Relaxed structures: CuGaS2

The amount of C in CuGaS2 was varied, by putting it in place of one Ga atom in cells of 40 and 16 atoms. In each cell the atoms and the lattice relaxed.

C substituting for Ga in CuGaS2 (I-42d), 10% C, relaxed in r2SCAN (doubtful: the cell's symmetry or starting geometry may have kept it from a lower structure):
{"group": "I-4", "cell": {"a": 11.81, "c": 10.424}, "sites": [["C", "2b", 0, 0, 0.5], ["Cu", "2a", 0, 0, 0], ["Cu", "2c", 0, 0.5, 0.25], ["Cu", "8g", 0.0999, 0.1935, 0.7393], ["Cu", "8g", 0.1014, 0.7079, 0.4978], ["Ga", "2d", 0, 0.5, 0.75], ["Ga", "8g", 0.0967, 0.7004, 0.0012], ["Ga", "8g", 0.0998, 0.1964, 0.2558], ["S", "8g", 0.0435, 0.866, 0.3907], ["S", "8g", 0.0481, 0.8502, 0.8733], ["S", "8g", 0.0494, 0.3504, 0.6223], ["S", "8g", 0.0541, 0.3486, 0.1278], ["S", "8g", 0.2461, 0.7533, 0.1277]]}

C substituting for Ga in CuGaS2 (I-42d), 10% C, relaxed in PBEsol (doubtful: the cell's symmetry or starting geometry may have kept it from a lower structure):
{"group": "I-4", "cell": {"a": 11.71, "c": 10.397}, "sites": [["C", "2b", 0, 0, 0.5], ["Cu", "2a", 0, 0, 0], ["Cu", "2c", 0, 0.5, 0.25], ["Cu", "8g", 0.0992, 0.1931, 0.7385], ["Cu", "8g", 0.1021, 0.7092, 0.4988], ["Ga", "2d", 0, 0.5, 0.75], ["Ga", "8g", 0.0959, 0.7, 0.0013], ["Ga", "8g", 0.0996, 0.1966, 0.2559], ["S", "8g", 0.044, 0.8675, 0.3928], ["S", "8g", 0.0464, 0.8512, 0.8732], ["S", "8g", 0.0482, 0.3485, 0.622], ["S", "8g", 0.0563, 0.3509, 0.1275], ["S", "8g", 0.2446, 0.2459, 0.8716]]}

C substituting for Ga in CuGaS2 (I-42d), 25% C, spin-polarized, relaxed in r2SCAN:
16
Lattice="-2.7964 2.764 -5.2646 2.5824 -2.5492 -5.0459 -5.1934 -5.1285 0.0003" pbc="T T T"
C -3.011 -4.75 -7.997
Cu -5.312 -2.391 -7.694
Cu -0.193 -2.468 -7.517
S -3.87 -3.812 -6.737
S -1.529 -1.036 -6.337
Ga -5.432 0.079 -5.278
Cu -7.887 -2.435 -5.195
Ga -5.159 -4.979 -5.136
Cu -2.767 -2.561 -5.115
S -3.892 -6.345 -3.823
S -1.33 -3.802 -3.818
S -6.493 -3.505 -3.781
S -4.252 -1.35 -3.773
Ga -0.02 -2.502 -2.514
S -3.916 -3.881 -1.291
S -1.351 -1.225 -1.226

C substituting for Ga in CuGaS2 (I-42d), 25% C, spin-polarized, relaxed in PBEsol:
16
Lattice="-2.7575 2.7408 -5.2505 2.5673 -2.5327 -5.0461 -5.1263 -5.0747 0.0087" pbc="T T T"
C -2.934 -4.718 -7.956
Cu -5.24 -2.36 -7.681
Cu -0.143 -2.4 -7.541
S -3.805 -3.764 -6.73
S -1.501 -1.058 -6.314
Ga -5.351 0.08 -5.258
Cu -7.783 -2.404 -5.179
Ga -5.073 -4.924 -5.104
Cu -2.743 -2.544 -5.1
S -3.802 -6.305 -3.805
S -1.325 -3.774 -3.822
S -6.426 -3.459 -3.756
S -4.172 -1.338 -3.75
Ga -0.014 -2.492 -2.502
S -3.883 -3.845 -1.304
S -1.341 -1.189 -1.237
